Relaxed structures: NbWAsP

In NbWAsP, every As atom was replaced by Si, Sn or Sb. Each began in the structure of NbWAsP, and the atoms and the lattice relaxed within its symmetry.

NbWAsP (Imm2), relaxed in PBEsol (our DFT code):
{"group": "Imm2", "cell": {"a": 3.308, "b": 3.353, "c": 11.309}, "sites": [["As", "2b", 0, 0.5, 0.6693], ["Nb", "2a", 0, 0, 0.4927], ["P", "2a", 0, 0, 0.916], ["W", "2b", 0, 0.5, 0.256]]}

NbWAsP (Imm2), relaxed in LDA (VASP):
{"group": "Imm2", "cell": {"a": 3.298, "b": 3.346, "c": 11.283}, "sites": [["As", "2b", 0, 0.5, 0.6696], ["Nb", "2a", 0, 0, 0.4928], ["P", "2a", 0, 0, 0.9158], ["W", "2b", 0, 0.5, 0.2558]]}

NbWAsP (Imm2), relaxed in r2SCAN+D3(BJ)-ATM (our DFT code):
{"group": "Imm2", "cell": {"a": 3.315, "b": 3.361, "c": 11.381}, "sites": [["As", "2b", 0, 0.5, 0.6696], ["Nb", "2a", 0, 0, 0.4928], ["P", "2a", 0, 0, 0.9155], ["W", "2b", 0, 0.5, 0.2561]]}

NbWAsP (Imm2), relaxed in TM (VASP):
{"group": "Imm2", "cell": {"a": 3.314, "b": 3.365, "c": 11.291}, "sites": [["As", "2a", 0, 0, 0.6695], ["Nb", "2b", 0, 0.5, 0.4927], ["P", "2b", 0, 0.5, 0.9161], ["W", "2a", 0, 0, 0.2558]]}

NbWAsP (Imm2), relaxed in HSE06 (our DFT code):
{"group": "Imm2", "cell": {"a": 3.308, "b": 3.356, "c": 11.331}, "sites": [["As", "2a", 0, 0, 0.6697], ["Nb", "2b", 0, 0.5, 0.4927], ["P", "2b", 0, 0.5, 0.9157], ["W", "2a", 0, 0, 0.256]]}

NbWSiP (Imm2), relaxed in PBEsol (our DFT code):
{"group": "Imm2", "cell": {"a": 3.252, "b": 3.419, "c": 10.921}, "sites": [["Nb", "2b", 0, 0.5, 0.4949], ["P", "2b", 0, 0.5, 0.9174], ["Si", "2a", 0, 0, 0.6708], ["W", "2a", 0, 0, 0.2509]]}

NbWSiP (Imm2), relaxed in LDA (VASP):
{"group": "Imm2", "cell": {"a": 3.244, "b": 3.41, "c": 10.902}, "sites": [["Nb", "2b", 0, 0.5, 0.4951], ["P", "2b", 0, 0.5, 0.9171], ["Si", "2a", 0, 0, 0.671], ["W", "2a", 0, 0, 0.2508]]}

NbWSiP (Imm2), relaxed in r2SCAN+D3(BJ)-ATM (our DFT code):
{"group": "Imm2", "cell": {"a": 3.258, "b": 3.421, "c": 10.995}, "sites": [["Nb", "2a", 0, 0, 0.4956], ["P", "2a", 0, 0, 0.9165], ["Si", "2b", 0, 0.5, 0.671], ["W", "2b", 0, 0.5, 0.251]]}

NbWSiP (Imm2), relaxed in TM (VASP):
{"group": "Imm2", "cell": {"a": 3.257, "b": 3.428, "c": 10.903}, "sites": [["Nb", "2a", 0, 0, 0.4949], ["P", "2a", 0, 0, 0.9175], ["Si", "2b", 0, 0.5, 0.671], ["W", "2b", 0, 0.5, 0.2506]]}

NbWSiP (Imm2), relaxed in HSE06 (our DFT code):
{"group": "Imm2", "cell": {"a": 3.253, "b": 3.422, "c": 10.938}, "sites": [["Nb", "2a", 0, 0, 0.4951], ["P", "2a", 0, 0, 0.9169], ["Si", "2b", 0, 0.5, 0.671], ["W", "2b", 0, 0.5, 0.251]]}

NbWSnP (Imm2), relaxed in PBEsol (our DFT code):
{"group": "Imm2", "cell": {"a": 3.35, "b": 3.578, "c": 11.621}, "sites": [["Nb", "2a", 0, 0, 0.4828], ["P", "2a", 0, 0, 0.9173], ["Sn", "2b", 0, 0.5, 0.6672], ["W", "2b", 0, 0.5, 0.2667]]}

NbWSnP (Imm2), relaxed in LDA (VASP):
{"group": "Imm2", "cell": {"a": 3.338, "b": 3.572, "c": 11.548}, "sites": [["Nb", "2b", 0, 0.5, 0.4833], ["P", "2b", 0, 0.5, 0.9171], ["Sn", "2a", 0, 0, 0.6679], ["W", "2a", 0, 0, 0.2656]]}

NbWSnP (Imm2), relaxed in r2SCAN+D3(BJ)-ATM (our DFT code):
{"group": "Imm2", "cell": {"a": 3.362, "b": 3.582, "c": 11.696}, "sites": [["Nb", "2a", 0, 0, 0.4829], ["P", "2a", 0, 0, 0.9165], ["Sn", "2b", 0, 0.5, 0.6675], ["W", "2b", 0, 0.5, 0.2671]]}

NbWSnP (Imm2), relaxed in TM (VASP):
{"group": "Imm2", "cell": {"a": 3.346, "b": 3.612, "c": 11.564}, "sites": [["Nb", "2b", 0, 0.5, 0.4829], ["P", "2b", 0, 0.5, 0.9178], ["Sn", "2a", 0, 0, 0.6675], ["W", "2a", 0, 0, 0.2659]]}

NbWSnP (Imm2), relaxed in HSE06 (our DFT code):
{"group": "Imm2", "cell": {"a": 3.353, "b": 3.595, "c": 11.596}, "sites": [["Nb", "2a", 0, 0, 0.483], ["P", "2a", 0, 0, 0.9169], ["Sn", "2b", 0, 0.5, 0.668], ["W", "2b", 0, 0.5, 0.266]]}

NbWSbP (Imm2), relaxed in PBEsol (our DFT code):
{"group": "Imm2", "cell": {"a": 3.413, "b": 3.44, "c": 11.923}, "sites": [["Nb", "2b", 0, 0.5, 0.4823], ["P", "2b", 0, 0.5, 0.9157], ["Sb", "2a", 0, 0, 0.6672], ["W", "2a", 0, 0, 0.2689]]}

NbWSbP (Imm2), relaxed in LDA (VASP):
{"group": "Imm2", "cell": {"a": 3.404, "b": 3.433, "c": 11.868}, "sites": [["Nb", "2b", 0, 0.5, 0.4826], ["P", "2b", 0, 0.5, 0.9155], ["Sb", "2a", 0, 0, 0.6675], ["W", "2a", 0, 0, 0.2684]]}

NbWSbP (Imm2), relaxed in r2SCAN+D3(BJ)-ATM (our DFT code):
{"group": "Imm2", "cell": {"a": 3.42, "b": 3.453, "c": 11.989}, "sites": [["Nb", "2a", 0, 0, 0.4823], ["P", "2a", 0, 0, 0.9152], ["Sb", "2b", 0, 0.5, 0.6676], ["W", "2b", 0, 0.5, 0.2689]]}

NbWSbP (Imm2), relaxed in TM (VASP):
{"group": "Imm2", "cell": {"a": 3.414, "b": 3.453, "c": 11.89}, "sites": [["Nb", "2a", 0, 0, 0.4825], ["P", "2a", 0, 0, 0.9158], ["Sb", "2b", 0, 0.5, 0.6673], ["W", "2b", 0, 0.5, 0.2683]]}

NbWSbP (Imm2), relaxed in HSE06 (our DFT code):
{"group": "Imm2", "cell": {"a": 3.413, "b": 3.448, "c": 11.928}, "sites": [["Nb", "2b", 0, 0.5, 0.4826], ["P", "2b", 0, 0.5, 0.9153], ["Sb", "2a", 0, 0, 0.6677], ["W", "2a", 0, 0, 0.2684]]}

NbWSbP (Imm2), held on the lattice of NbWAsP, relaxed in r2SCAN (our DFT code):
{"group": "Imm2", "cell": {"a": 3.323, "b": 3.368, "c": 11.429}, "sites": [["Nb", "2b", 0, 0.5, 0.4834], ["P", "2b", 0, 0.5, 0.9173], ["Sb", "2a", 0, 0, 0.6667], ["W", "2a", 0, 0, 0.2667]]}

NbWSbP (Imm2), held on the lattice of NbWAsP, relaxed in PBEsol (our DFT code):
{"group": "Imm2", "cell": {"a": 3.308, "b": 3.353, "c": 11.308}, "sites": [["Nb", "2b", 0, 0.5, 0.4833], ["P", "2b", 0, 0.5, 0.9181], ["Sb", "2a", 0, 0, 0.6663], ["W", "2a", 0, 0, 0.2663]]}

NbWSbP (Imm2), held on the lattice of NbWAsP, relaxed in LDA (VASP):
{"group": "Imm2", "cell": {"a": 3.299, "b": 3.346, "c": 11.282}, "sites": [["Nb", "2b", 0, 0.5, 0.4835], ["P", "2b", 0, 0.5, 0.9179], ["Sb", "2a", 0, 0, 0.6666], ["W", "2a", 0, 0, 0.2659]]}

NbWSbP (Imm2), held on the lattice of NbWAsP, relaxed in r2SCAN+D3(BJ)-ATM (our DFT code):
{"group": "Imm2", "cell": {"a": 3.315, "b": 3.361, "c": 11.381}, "sites": [["Nb", "2b", 0, 0.5, 0.4835], ["P", "2b", 0, 0.5, 0.9175], ["Sb", "2a", 0, 0, 0.6666], ["W", "2a", 0, 0, 0.2665]]}

NbWSbP (Imm2), held on the lattice of NbWAsP, relaxed in TM (VASP):
{"group": "Imm2", "cell": {"a": 3.315, "b": 3.364, "c": 11.291}, "sites": [["Nb", "2b", 0, 0.5, 0.4833], ["P", "2b", 0, 0.5, 0.9182], ["Sb", "2a", 0, 0, 0.6665], ["W", "2a", 0, 0, 0.2659]]}

NbWSbP (Imm2), held on the lattice of NbWAsP, relaxed in HSE06 (our DFT code):
{"group": "Imm2", "cell": {"a": 3.309, "b": 3.356, "c": 11.33}, "sites": [["Nb", "2a", 0, 0, 0.4835], ["P", "2a", 0, 0, 0.9176], ["Sb", "2b", 0, 0.5, 0.6667], ["W", "2b", 0, 0.5, 0.2661]]}
